Relaxed structures: NbW2MoS8

One point defect at a time was put into NbW2MoS8: S vacancy (site 4 of 4); Mo-on-W antisite (site 2 of 2); O interstitial. The perfect cell has 24 atoms. Its lattice was held, and the atoms relaxed.

NbW2MoS8 (Pmm2), relaxed in PBE+D3(BJ) (VASP):
{"group": "Pmm2", "cell": {"a": 3.192, "b": 11.953, "c": 5.53}, "sites": [["Mo", "1b", 0, 0.5, 0.6648], ["Nb", "1d", 0.5, 0.5, 0.1694], ["S", "2g", 0, 0.1304, 0.6665], ["S", "2g", 0, 0.3676, 0.3377], ["S", "2h", 0.5, 0.1304, 0.1666], ["S", "2h", 0.5, 0.3699, 0.8288], ["W", "1a", 0, 0, 0.3333], ["W", "1c", 0.5, 0, 0.8332]]}

A neutral S vacancy (site 4 of 4) in NbW2MoS8 (Pmm2), 24-atom cell, relaxed in PBE+D3(BJ) (VASP):
23
Lattice="-6.3836 0 0 3.1918 0 5.5305 0 11.9533 0" pbc="T T T"
W -4.824 0.002 0.948
W -1.56 0.002 0.948
S -4.789 4.419 0.942
S -1.595 4.419 0.942
S -4.787 7.533 0.943
S -1.596 7.533 0.943
S -3.192 1.549 1.813
Mo -3.192 5.971 1.85
Mo 0 5.972 1.85
S 0 1.565 1.85
S -3.192 10.405 1.86
W -3.192 0.008 3.692
W 0 -0.001 3.65
S -3.192 4.393 3.66
S 0 4.393 3.658
S -3.192 7.561 3.657
S 0 7.562 3.657
S -1.564 1.548 4.631
S 1.564 1.548 4.631
Nb -1.596 5.973 4.589
Nb 1.596 5.973 4.589
S -1.607 10.405 4.609
S 1.607 10.405 4.609

A neutral Mo-on-W antisite (site 2 of 2) in NbW2MoS8 (Pmm2), 24-atom cell, relaxed in PBE+D3(BJ) (VASP):
{"group": "Amm2", "cell": {"a": 11.953, "b": 6.384, "c": 11.061}, "sites": [["Mo", "2a", 0, 0, 0.3334], ["Mo", "4e", 0.5, 0.25, 0.4176], ["Nb", "2b", 0.5, 0, 0.1653], ["Nb", "2b", 0.5, 0, 0.6653], ["S", "4c", 0.1301, 0, 0.6667], ["S", "4c", 0.1302, 0, 0.1667], ["S", "4c", 0.3698, 0, 0.3355], ["S", "4c", 0.3698, 0, 0.8356], ["S", "8f", 0.1302, 0.2499, 0.9168], ["S", "8f", 0.3676, 0.25, 0.0811], ["W", "2a", 0, 0, 0.8339], ["W", "4d", 0, 0.2492, 0.0831]]}

A neutral O interstitial in NbW2MoS8 (Pmm2), 24-atom cell, relaxed in PBE+D3(BJ) (VASP):
{"group": "Amm2", "cell": {"a": 11.953, "b": 6.384, "c": 11.061}, "sites": [["Mo", "4e", 0.5, 0.2341, 0.9192], ["Nb", "2b", 0.5, 0, 0.1723], ["Nb", "2b", 0.5, 0, 0.684], ["O", "2b", 0.5, 0, 0.5059], ["S", "4c", 0.1303, 0, 0.6731], ["S", "4c", 0.1304, 0, 0.1733], ["S", "4c", 0.3634, 0, 0.8423], ["S", "4c", 0.366, 0, 0.3347], ["S", "8f", 0.1303, 0.2498, 0.4234], ["S", "8f", 0.3642, 0.2385, 0.091], ["W", "2a", 0, 0, 0.3399], ["W", "2a", 0, 0, 0.84], ["W", "4d", 0, 0.2498, 0.09]]}
